Relaxed structures: Zn2Ti3O8

One point defect at a time was put into Zn2Ti3O8: Ti vacancy (site 1 of 2); Li interstitial. The perfect cell has 26 atoms. Its lattice was held, and the atoms relaxed.

Zn2Ti3O8 (C2/m), relaxed in r2SCAN:
{"group": "C2/m", "cell": {"a": 10.193, "b": 6.0, "c": 5.073, "beta": 111.52}, "sites": [["O", "4i", 0.1102, 0.5, 0.7257], ["O", "4i", 0.1112, 0, 0.7496], ["O", "8j", 0.1062, 0.2319, 0.2574], ["Ti", "2a", 0, 0, 0], ["Ti", "4h", 0, 0.2661, 0.5], ["Zn", "4i", 0.1843, 0.5, 0.1542]]}

Zn2Ti3O8 (C2/m), relaxed in r2SCAN+D3(BJ):
{"group": "C2/m", "cell": {"a": 10.154, "b": 5.983, "c": 5.059, "beta": 111.79}, "sites": [["O", "4i", 0.1109, 0.5, 0.727], ["O", "4i", 0.1113, 0, 0.7503], ["O", "8j", 0.107, 0.2317, 0.2588], ["Ti", "2a", 0, 0, 0], ["Ti", "4h", 0, 0.266, 0.5], ["Zn", "4i", 0.1844, 0.5, 0.1557]]}

A neutral Ti vacancy (site 1 of 2) in Zn2Ti3O8 (C2/m), 26-atom cell, spin-polarized, relaxed in r2SCAN (doubtful: the cell, or its vacuum, may be too small for this result):
{"group": "C2/m", "cell": {"a": 11.444, "b": 6.0, "c": 10.147, "beta": 124.05}, "sites": [["O", "4i", 0.0959, 0.5, 0.7306], ["O", "4i", 0.104, 0, 0.7304], ["O", "4i", 0.1065, 0.5, 0.228], ["O", "4i", 0.1141, 0, 0.2438], ["O", "8j", 0.1054, 0.237, 0.4756], ["O", "8j", 0.1395, 0.2513, 0.9692], ["Ti", "2c", 0, 0, 0.5], ["Ti", "8j", 0.0108, 0.2503, 0.2443], ["Zn", "4i", 0.1835, 0.5, 0.6088], ["Zn", "4i", 0.1962, 0.5, 0.1094]]}

A neutral Ti vacancy (site 1 of 2) in Zn2Ti3O8 (C2/m), 26-atom cell, spin-polarized, relaxed in PBEsol (doubtful: the cell, or its vacuum, may be too small for this result):
{"group": "C2/m", "cell": {"a": 11.431, "b": 5.979, "c": 10.12, "beta": 124.12}, "sites": [["O", "4i", 0.0926, 0.5, 0.7292], ["O", "4i", 0.1044, 0, 0.7307], ["O", "4i", 0.1059, 0.5, 0.2265], ["O", "4i", 0.1142, 0, 0.2463], ["O", "8j", 0.1075, 0.235, 0.4786], ["O", "8j", 0.141, 0.2489, 0.9702], ["Ti", "2c", 0, 0, 0.5], ["Ti", "8j", 0.0104, 0.2528, 0.2465], ["Zn", "4i", 0.1826, 0.5, 0.6132], ["Zn", "4i", 0.1949, 0.5, 0.1081]]}

A neutral Ti vacancy (site 1 of 2) in Zn2Ti3O8 (C2/m), 26-atom cell, spin-polarized, relaxed in r2SCAN+D3(BJ) (doubtful: the cell, or its vacuum, may be too small for this result):
{"group": "C2/m", "cell": {"a": 11.366, "b": 5.983, "c": 10.118, "beta": 123.95}, "sites": [["O", "4i", 0.0966, 0.5, 0.7315], ["O", "4i", 0.104, 0, 0.7303], ["O", "4i", 0.1078, 0.5, 0.2288], ["O", "4i", 0.1142, 0, 0.2421], ["O", "8j", 0.1061, 0.2369, 0.4756], ["O", "8j", 0.1396, 0.2497, 0.9699], ["Ti", "2c", 0, 0, 0.5], ["Ti", "8j", 0.011, 0.2501, 0.2439], ["Zn", "4i", 0.1833, 0.5, 0.6084], ["Zn", "4i", 0.196, 0.5, 0.1086]]}

A neutral Li interstitial in Zn2Ti3O8 (C2/m), 26-atom cell, spin-polarized, relaxed in r2SCAN:
27
Lattice="0 -6 0 -3.2535 3 -4.707 6.9393 3 -4.7465" pbc="T T T"
O 4.224 1.371 -8.356
O 4.224 4.629 -8.356
O 1.948 3 -8.136
Ti 2.757 1.601 -7.13
Ti 2.757 4.399 -7.13
O 3.477 3 -6.051
O 1.18 -1.397 -5.988
O 3.405 0 -5.972
O 1.18 1.397 -5.988
Zn 0.169 3 -5.537
Zn 5.25 0 -5.306
Ti 6.644 3 -4.979
Ti 1.716 0 -4.837
Zn 3.376 -3 -4.067
Zn -1.714 0 -4.057
O 5.272 -3 -3.634
O 2.427 -1.382 -3.566
O 0.206 0 -3.611
O 2.427 1.382 -3.566
O 0.159 -3 -3.526
Li -1.591 -3 -3.024
Ti 0.968 -4.405 -2.438
Ti 0.968 -1.595 -2.438
O -0.751 -4.554 -1.339
O 1.6 -3 -1.322
O -0.751 -1.446 -1.339
O 1.485 0 -1.223

A neutral Li interstitial in Zn2Ti3O8 (C2/m), 26-atom cell, spin-polarized, relaxed in PBEsol:
27
Lattice="0 -5.9791 0 -3.2489 2.9896 -4.7022 6.9142 2.9896 -4.731" pbc="T T T"
O 4.201 1.366 -8.342
O 4.201 4.613 -8.342
O 1.929 2.99 -8.11
Ti 2.733 1.587 -7.113
Ti 2.733 4.392 -7.113
O 3.461 2.99 -6.053
O 1.169 -1.394 -5.978
O 3.398 0 -5.966
O 1.169 1.394 -5.978
Zn 0.168 2.99 -5.514
Zn 5.241 0 -5.28
Ti 6.632 2.99 -4.958
Ti 1.715 0 -4.817
Zn 3.36 -2.99 -4.069
Zn -1.719 0 -4.061
O 5.247 -2.99 -3.616
O 2.419 -1.378 -3.562
O 0.193 0 -3.602
O 2.419 1.378 -3.562
O 0.157 -2.99 -3.515
Li -1.592 -2.99 -2.996
Ti 0.957 -4.397 -2.432
Ti 0.957 -1.582 -2.432
O -0.749 -4.535 -1.34
O 1.592 -2.99 -1.33
O -0.749 -1.444 -1.34
O 1.489 0 -1.224

A neutral Li interstitial in Zn2Ti3O8 (C2/m), 26-atom cell, spin-polarized, relaxed in r2SCAN+D3(BJ):
27
Lattice="0 -5.9833 0 -3.229 2.9916 -4.6768 6.9249 2.9916 -4.7421" pbc="T T T"
O 4.228 1.366 -8.33
O 4.228 4.617 -8.33
O 1.948 2.992 -8.103
Ti 2.765 1.597 -7.103
Ti 2.765 4.386 -7.103
O 1.186 -1.393 -5.969
O 1.186 1.393 -5.969
O 3.49 2.992 -6.025
O 3.407 0 -5.948
Zn 0.183 2.992 -5.521
Zn 5.249 0 -5.296
Ti 6.622 2.992 -4.975
Ti 1.724 0 -4.82
Zn 3.369 -2.992 -4.048
Zn -1.698 0 -4.025
O 5.26 -2.992 -3.631
O 0.214 0 -3.594
O 0.171 -2.992 -3.517
O 2.433 -1.375 -3.547
O 2.433 1.375 -3.547
Li -1.571 -2.992 -3.005
Ti 0.972 -4.394 -2.427
Ti 0.972 -1.589 -2.427
O -0.75 -4.539 -1.345
O 1.606 -2.992 -1.315
O -0.75 -1.444 -1.345
O 1.48 0 -1.214
